Relaxed structures: In4P2AsSb

In In4P2AsSb, one As atom in 4 (site 2 of 2) was replaced by N, Si or Se. All runs used one cell of 32 atoms, in which the atoms and the lattice relaxed.

In4P2AsSb (Amm2), relaxed in r2SCAN+D3(BJ):
{"group": "Amm2", "cell": {"a": 4.306, "b": 8.615, "c": 24.319}, "sites": [["As", "2b", 0.5, 0, 0.2524], ["As", "2b", 0.5, 0, 0.9976], ["In", "2a", 0, 0, 0.0604], ["In", "2a", 0, 0, 0.3151], ["In", "2a", 0, 0, 0.5734], ["In", "2a", 0, 0, 0.8179], ["In", "4e", 0.5, 0.2334, 0.1834], ["In", "4e", 0.5, 0.2442, 0.9334], ["P", "4d", 0, 0.2383, 0.1249], ["P", "4d", 0, 0.2494, 0.375], ["Sb", "2b", 0.5, 0, 0.5025], ["Sb", "2b", 0.5, 0, 0.7472]]}

In4P2AsSb (Amm2), relaxed in HISS:
{"group": "Amm2", "cell": {"a": 4.288, "b": 8.582, "c": 24.304}, "sites": [["As", "2b", 0.5, 0, 0.2521], ["As", "2b", 0.5, 0, 0.9978], ["In", "2a", 0, 0, 0.0607], ["In", "2a", 0, 0, 0.315], ["In", "2a", 0, 0, 0.5729], ["In", "2a", 0, 0, 0.818], ["In", "4e", 0.5, 0.2342, 0.1835], ["In", "4e", 0.5, 0.2441, 0.9335], ["P", "4d", 0, 0.239, 0.1249], ["P", "4d", 0, 0.2495, 0.375], ["Sb", "2b", 0.5, 0, 0.5023], ["Sb", "2b", 0.5, 0, 0.7475]]}

N substituting for As (site 2 of 2) in In4P2AsSb (Amm2), 1 in 4, relaxed in r2SCAN:
32
Lattice="8.5558 0 0 0 -8.5781 0 -4.2779 4.289 -12.0121" pbc="T T T"
N -2.139 -4.289 -11.959
As 2.139 -4.289 -12.004
In -2.139 -2.47 -10.653
In -2.139 2.47 -10.653
In 2.139 -2.237 -10.408
In 2.139 2.237 -10.408
P -0.072 -2.206 -9.088
P 4.35 -2.206 -9.088
P -0.072 2.206 -9.088
P 4.35 2.206 -9.088
In -0.074 0 -7.69
In 4.352 0 -7.69
In -0.049 -4.289 -7.603
In 4.326 -4.289 -7.603
As 2.139 0 -6.212
As -2.139 0 -6.05
Sb 2.139 -4.289 -5.941
Sb 6.417 -4.289 -5.774
In 2.139 -6.616 -4.45
In 2.139 -1.962 -4.45
In 6.417 -6.646 -4.275
In 6.417 -1.932 -4.275
P 0.068 -6.595 -2.918
P 4.21 -6.595 -2.918
P 0.068 -1.983 -2.918
P 4.21 -1.983 -2.918
In 0.032 -4.289 -1.771
In 4.245 -4.289 -1.771
In 0.277 0 -1.234
In 4 0 -1.234
Sb 6.417 -4.289 -0.053
Sb 2.139 -4.289 -0.012

N substituting for As (site 2 of 2) in In4P2AsSb (Amm2), 1 in 4, relaxed in PBEsol:
32
Lattice="8.517 0 0 0 -8.5397 0 -4.2585 4.2699 -11.9408" pbc="T T T"
N -2.129 -4.27 -11.886
In -2.129 -2.46 -10.589
In -2.129 2.46 -10.589
In 2.129 -2.229 -10.345
In 2.129 2.229 -10.345
P -0.073 -2.197 -9.035
P 4.331 -2.197 -9.035
P -0.073 2.197 -9.035
P 4.331 2.197 -9.035
In -0.076 0 -7.653
In 4.335 0 -7.653
In -0.052 -4.27 -7.554
In 4.31 -4.27 -7.554
As 2.129 0 -6.187
As -2.129 0 -6.017
Sb 2.129 -4.27 -5.902
Sb 6.388 -4.27 -5.725
In 2.129 -6.591 -4.424
In 2.129 -1.949 -4.424
In 6.388 -6.622 -4.241
In 6.388 -1.918 -4.241
P 0.069 -6.568 -2.899
P 4.189 -6.568 -2.899
P 0.069 -1.972 -2.899
P 4.189 -1.972 -2.899
In 0.034 -4.27 -1.766
In 4.225 -4.27 -1.766
In 0.28 0 -1.225
In 3.978 0 -1.225
Sb 6.388 -4.27 -0.054
Sb 2.129 -4.27 -0.009
As 6.388 0 0

N substituting for As (site 2 of 2) in In4P2AsSb (Amm2), 1 in 4, relaxed in r2SCAN+D3(BJ):
32
Lattice="8.515 0 0 0 -8.5383 0 -4.2575 4.2691 -11.9493" pbc="T T T"
N -2.129 -4.269 -11.895
As 2.129 -4.269 -11.944
In -2.129 -2.457 -10.597
In -2.129 2.457 -10.597
In 2.129 -2.226 -10.353
In 2.129 2.226 -10.353
P -0.073 -2.197 -9.041
P 4.331 -2.197 -9.041
P -0.073 2.197 -9.041
P 4.331 2.197 -9.041
In -0.076 0 -7.655
In 4.333 0 -7.655
In -0.051 -4.269 -7.559
In 4.309 -4.269 -7.559
As 2.129 0 -6.19
As -2.129 0 -6.021
Sb 2.129 -4.269 -5.906
Sb 6.386 -4.269 -5.732
In 2.129 -6.591 -4.429
In 2.129 -1.947 -4.429
In 6.386 -6.62 -4.248
In 6.386 -1.918 -4.248
P 0.069 -6.568 -2.902
P 4.188 -6.568 -2.902
P 0.069 -1.97 -2.902
P 4.188 -1.97 -2.902
In 0.033 -4.269 -1.769
In 4.224 -4.269 -1.769
In 0.276 0 -1.223
In 3.981 0 -1.223
Sb 6.386 -4.269 -0.055
Sb 2.129 -4.269 -0.012

N substituting for As (site 2 of 2) in In4P2AsSb (Amm2), 1 in 4, relaxed in HISS:
32
Lattice="8.5041 0 0 0 -8.4877 0 -4.252 4.2439 -11.8959" pbc="T T T"
As 2.126 -4.244 -11.89
N -2.126 -4.244 -11.843
In -2.126 -2.435 -10.546
In -2.126 2.435 -10.546
In 2.126 -2.209 -10.307
In 2.126 2.209 -10.307
P -0.07 -2.187 -9.003
P 4.322 -2.187 -9.003
P -0.07 2.187 -9.003
P 4.322 2.187 -9.003
In -0.075 0 -7.616
In 4.327 0 -7.616
In -0.049 -4.244 -7.513
In 4.301 -4.244 -7.513
As 2.126 0 -6.155
As -2.126 0 -5.993
Sb 2.126 -4.244 -5.894
Sb 6.378 -4.244 -5.719
In 2.126 -6.539 -4.407
In 2.126 -1.949 -4.407
In 6.378 -6.574 -4.23
In 6.378 -1.914 -4.23
P 0.069 -6.524 -2.893
P 4.183 -6.524 -2.893
P 0.069 -1.963 -2.893
P 4.183 -1.963 -2.893
In 0.028 -4.244 -1.737
In 4.224 -4.244 -1.737
In 0.277 0 -1.231
In 3.975 0 -1.231
Sb 6.378 -4.244 -0.058
Sb 2.126 -4.244 -0.025

N substituting for As (site 2 of 2) in In4P2AsSb (Amm2), 1 in 4, relaxed in HSE06:
32
Lattice="8.5652 0 0 0 -8.5444 0 -4.2826 4.2722 -11.964" pbc="T T T"
N -2.141 -4.272 -11.911
In -2.141 -2.451 -10.604
In -2.141 2.451 -10.604
In 2.141 -2.226 -10.367
In 2.141 2.226 -10.367
P -0.07 -2.202 -9.055
P 4.352 -2.202 -9.055
P -0.07 2.202 -9.055
P 4.352 2.202 -9.055
In -0.074 0 -7.661
In 4.357 0 -7.661
In -0.049 -4.272 -7.556
In 4.332 -4.272 -7.556
As 2.141 0 -6.189
As -2.141 0 -6.028
Sb 2.141 -4.272 -5.928
Sb 6.424 -4.272 -5.751
In 2.141 -6.581 -4.431
In 2.141 -1.963 -4.431
In 6.424 -6.617 -4.253
In 6.424 -1.928 -4.253
P 0.069 -6.567 -2.91
P 4.213 -6.567 -2.91
P 0.069 -1.978 -2.91
P 4.213 -1.978 -2.91
In 0.029 -4.272 -1.745
In 4.254 -4.272 -1.745
In 0.281 0 -1.24
In 4.001 0 -1.24
Sb 6.424 -4.272 -0.058
Sb 2.141 -4.272 -0.025
As 6.424 0 0

Si substituting for As (site 2 of 2) in In4P2AsSb (Amm2), 1 in 4, relaxed in r2SCAN:
32
Lattice="8.6144 0 0 0 -8.5781 0 -4.3072 4.2891 -12.3531" pbc="T T T"
Si -2.154 -4.289 -12.341
As 2.154 -4.289 -12.329
In -2.154 -2.281 -10.693
In 2.154 -2.214 -10.725
In 2.154 2.214 -10.725
In -2.154 2.281 -10.693
P 0.007 -2.126 -9.265
P 4.3 -2.126 -9.265
P 0.007 2.126 -9.265
P 4.3 2.126 -9.265
In 0.014 -4.289 -7.879
In 4.294 -4.289 -7.879
In 0.007 0 -7.765
In 4.3 0 -7.765
As -2.154 0 -6.233
As 2.154 0 -6.211
Sb 2.154 -4.289 -6.104
Sb 6.461 -4.289 -6.139
In 2.154 -6.573 -4.509
In 6.461 -6.565 -4.536
In 2.154 -2.005 -4.509
In 6.461 -2.013 -4.536
P -0.012 -6.536 -3.09
P 4.319 -6.536 -3.09
P -0.012 -2.042 -3.09
P 4.319 -2.042 -3.09
In 0.005 -4.289 -1.819
In 4.302 -4.289 -1.819
In 0.047 0 -1.462
In 4.26 0 -1.462
Sb 6.461 -4.289 -0.06
Sb 2.154 -4.289 -0.036

Si substituting for As (site 2 of 2) in In4P2AsSb (Amm2), 1 in 4, relaxed in PBEsol:
32
Lattice="8.5775 0 0 0 -8.5282 0 -4.2887 4.2641 -12.2942" pbc="T T T"
Si -2.144 -4.264 -12.286
As 2.144 -4.264 -12.273
In 2.144 -2.2 -10.672
In 2.144 2.2 -10.672
In -2.144 -2.269 -10.639
In -2.144 2.269 -10.639
P 0.007 -2.113 -9.224
P 4.282 -2.113 -9.224
P 0.007 2.113 -9.224
P 4.282 2.113 -9.224
In 0.015 -4.264 -7.842
In 4.274 -4.264 -7.842
In 0.007 0 -7.73
In 4.282 0 -7.73
As -2.144 0 -6.205
As 2.144 0 -6.185
Sb 2.144 -4.264 -6.072
Sb 6.433 -4.264 -6.111
In 2.144 -6.536 -4.483
In 6.433 -6.527 -4.511
In 2.144 -1.992 -4.483
In 6.433 -2.002 -4.511
P -0.012 -6.5 -3.074
P 4.301 -6.5 -3.074
P -0.012 -2.028 -3.074
P 4.301 -2.028 -3.074
In 0.008 -4.264 -1.81
In 4.281 -4.264 -1.81
In 0.045 0 -1.456
In 4.244 0 -1.456
Sb 6.433 -4.264 -0.064
Sb 2.144 -4.264 -0.033

Si substituting for As (site 2 of 2) in In4P2AsSb (Amm2), 1 in 4, relaxed in r2SCAN+D3(BJ):
32
Lattice="8.5783 0 0 0 -8.5276 0 -4.2891 4.2638 -12.2971" pbc="T T T"
Si -2.145 -4.264 -12.288
As 2.145 -4.264 -12.274
In 2.145 -2.199 -10.676
In 2.145 2.199 -10.676
In -2.145 -2.268 -10.641
In -2.145 2.268 -10.641
P 0.008 -2.113 -9.224
P 4.282 -2.113 -9.224
P 0.008 2.113 -9.224
P 4.282 2.113 -9.224
In 0.015 -4.264 -7.84
In 4.274 -4.264 -7.84
In 0.007 0 -7.73
In 4.282 0 -7.73
As -2.145 0 -6.208
As 2.145 0 -6.187
Sb 2.145 -4.264 -6.073
Sb 6.434 -4.264 -6.112
In 2.145 -6.537 -4.486
In 6.434 -6.528 -4.515
In 2.145 -1.99 -4.486
In 6.434 -1.999 -4.515
P -0.012 -6.501 -3.077
P 4.301 -6.501 -3.077
P -0.012 -2.027 -3.077
P 4.301 -2.027 -3.077
In 0.006 -4.264 -1.812
In 4.283 -4.264 -1.812
In 0.044 0 -1.453
In 4.245 0 -1.453
Sb 6.434 -4.264 -0.065
Sb 2.145 -4.264 -0.037

Si substituting for As (site 2 of 2) in In4P2AsSb (Amm2), 1 in 4, relaxed in HSE06:
32
Lattice="8.5935 0 0 0 -8.5792 0 -4.2967 4.2896 -12.3607" pbc="T T T"
Si -2.148 -4.29 -12.351
As 2.148 -4.29 -12.335
In -2.148 -2.281 -10.699
In 2.148 -2.215 -10.731
In 2.148 2.215 -10.731
In -2.148 2.281 -10.699
P 0.007 -2.126 -9.268
P 4.29 -2.126 -9.268
P 0.007 2.126 -9.268
P 4.29 2.126 -9.268
In 0.014 -4.29 -7.887
In 4.283 -4.29 -7.887
In 0.008 0 -7.768
In 4.289 0 -7.768
As -2.148 0 -6.232
As 2.148 0 -6.21
Sb 2.148 -4.29 -6.108
Sb 6.445 -4.29 -6.142
In 2.148 -6.57 -4.515
In 6.445 -6.563 -4.542
In 2.148 -2.009 -4.515
In 6.445 -2.016 -4.542
P -0.012 -6.534 -3.091
P 4.309 -6.534 -3.091
P -0.012 -2.045 -3.091
P 4.309 -2.045 -3.091
In 0.004 -4.29 -1.822
In 4.293 -4.29 -1.822
In 0.045 0 -1.469
In 4.252 0 -1.469
Sb 6.445 -4.29 -0.055
Sb 2.148 -4.29 -0.034

Se substituting for As (site 2 of 2) in In4P2AsSb (Amm2), 1 in 4, relaxed in r2SCAN:
32
Lattice="8.7086 0 0 0 -8.6767 0 -4.3543 4.3384 -12.2664" pbc="T T T"
Se -2.177 -4.338 -12.221
As 2.177 -4.338 -12.182
In 2.177 -2.206 -10.623
In -2.177 -2.148 -10.567
In -2.177 2.148 -10.567
In 2.177 2.206 -10.623
P 0.008 -2.171 -9.194
P 4.347 -2.171 -9.194
P 0.008 2.171 -9.194
P 4.347 2.171 -9.194
In -0.002 -4.338 -7.787
In 4.356 -4.338 -7.787
In -0.002 0 -7.719
In 4.356 0 -7.719
As -2.177 0 -6.186
As 2.177 0 -6.192
Sb 2.177 -4.338 -6.072
Sb 6.531 -4.338 -6.071
In 2.177 -6.653 -4.508
In 6.531 -6.648 -4.504
In 2.177 -2.023 -4.508
In 6.531 -2.028 -4.504
P 0.004 -6.595 -3.076
P 4.35 -6.595 -3.076
P 0.004 -2.081 -3.076
P 4.35 -2.081 -3.076
In -0.019 -4.338 -1.796
In 4.373 -4.338 -1.796
In -0.086 0 -1.551
In 4.44 0 -1.551
Sb 2.177 -4.338 -0.091
Sb 6.531 -4.338 -0.057

Se substituting for As (site 2 of 2) in In4P2AsSb (Amm2), 1 in 4, relaxed in PBEsol:
32
Lattice="8.6606 0 0 0 -8.6395 0 -4.3303 4.3197 -12.1974" pbc="T T T"
Se -2.165 -4.32 -12.151
As 2.165 -4.32 -12.11
In 2.165 -2.195 -10.561
In 2.165 2.195 -10.561
In -2.165 -2.14 -10.511
In -2.165 2.14 -10.511
P 0.008 -2.162 -9.139
P 4.322 -2.162 -9.139
P 0.008 2.162 -9.139
P 4.322 2.162 -9.139
In -0.003 -4.32 -7.742
In 4.333 -4.32 -7.742
In -0.003 0 -7.682
In 4.334 0 -7.682
As -2.165 0 -6.154
As 2.165 0 -6.162
Sb 2.165 -4.32 -6.033
Sb 6.495 -4.32 -6.029
In 2.165 -6.627 -4.483
In 6.495 -6.623 -4.475
In 2.165 -2.013 -4.483
In 6.495 -2.016 -4.475
P 0.005 -6.566 -3.06
P 4.326 -6.566 -3.06
P 0.005 -2.073 -3.06
P 4.326 -2.073 -3.06
In -0.02 -4.32 -1.792
In 4.35 -4.32 -1.792
In -0.082 0 -1.54
In 4.412 0 -1.54
Sb 2.165 -4.32 -0.093
Sb 6.495 -4.32 -0.057

Se substituting for As (site 2 of 2) in In4P2AsSb (Amm2), 1 in 4, relaxed in r2SCAN+D3(BJ):
32
Lattice="8.6712 0 0 0 -8.6292 0 -4.3356 4.3146 -12.1995" pbc="T T T"
Se -2.168 -4.315 -12.151
As 2.168 -4.315 -12.111
In 2.168 -2.191 -10.562
In 2.168 2.191 -10.562
In -2.168 -2.133 -10.51
In -2.168 2.133 -10.51
P 0.006 -2.16 -9.145
P 4.329 -2.16 -9.145
P 0.006 2.16 -9.145
P 4.329 2.16 -9.145
In -0.003 -4.315 -7.742
In 4.338 -4.315 -7.742
In -0.005 0 -7.68
In 4.34 0 -7.68
As -2.168 0 -6.157
As 2.168 0 -6.168
Sb 2.168 -4.315 -6.035
Sb 6.503 -4.315 -6.031
In 2.168 -6.622 -4.483
In 6.503 -6.617 -4.475
In 2.168 -2.007 -4.483
In 6.503 -2.012 -4.475
P 0.005 -6.565 -3.06
P 4.33 -6.565 -3.06
P 0.005 -2.064 -3.06
P 4.33 -2.064 -3.06
In -0.019 -4.315 -1.795
In 4.355 -4.315 -1.795
In -0.086 0 -1.534
In 4.422 0 -1.534
Sb 2.168 -4.315 -0.096
Sb 6.503 -4.315 -0.062

Se substituting for As (site 2 of 2) in In4P2AsSb (Amm2), 1 in 4, relaxed in HSE06:
32
Lattice="8.6709 0 0 0 -8.6791 0 -4.3354 4.3396 -12.2852" pbc="T T T"
Se -2.168 -4.34 -12.239
As 2.168 -4.34 -12.205
In -2.168 -2.151 -10.585
In 2.168 -2.209 -10.642
In -2.168 2.151 -10.585
In 2.168 2.209 -10.642
P 0.01 -2.171 -9.204
P 4.326 -2.171 -9.204
P 0.01 2.171 -9.204
P 4.326 2.171 -9.204
In -0.002 -4.34 -7.804
In 4.337 -4.34 -7.804
In 0 0 -7.732
In 4.336 0 -7.732
As -2.168 0 -6.19
As 2.168 0 -6.191
Sb 2.168 -4.34 -6.084
Sb 6.503 -4.34 -6.083
In 2.168 -6.646 -4.517
In 6.503 -6.644 -4.515
In 2.168 -2.033 -4.517
In 6.503 -2.035 -4.515
P 0.003 -6.588 -3.079
P 4.332 -6.588 -3.079
P 0.003 -2.091 -3.079
P 4.332 -2.091 -3.079
In -0.019 -4.34 -1.793
In 4.354 -4.34 -1.793
In -0.085 0 -1.567
In 4.42 0 -1.567
Sb 2.168 -4.34 -0.081
Sb 6.503 -4.34 -0.049
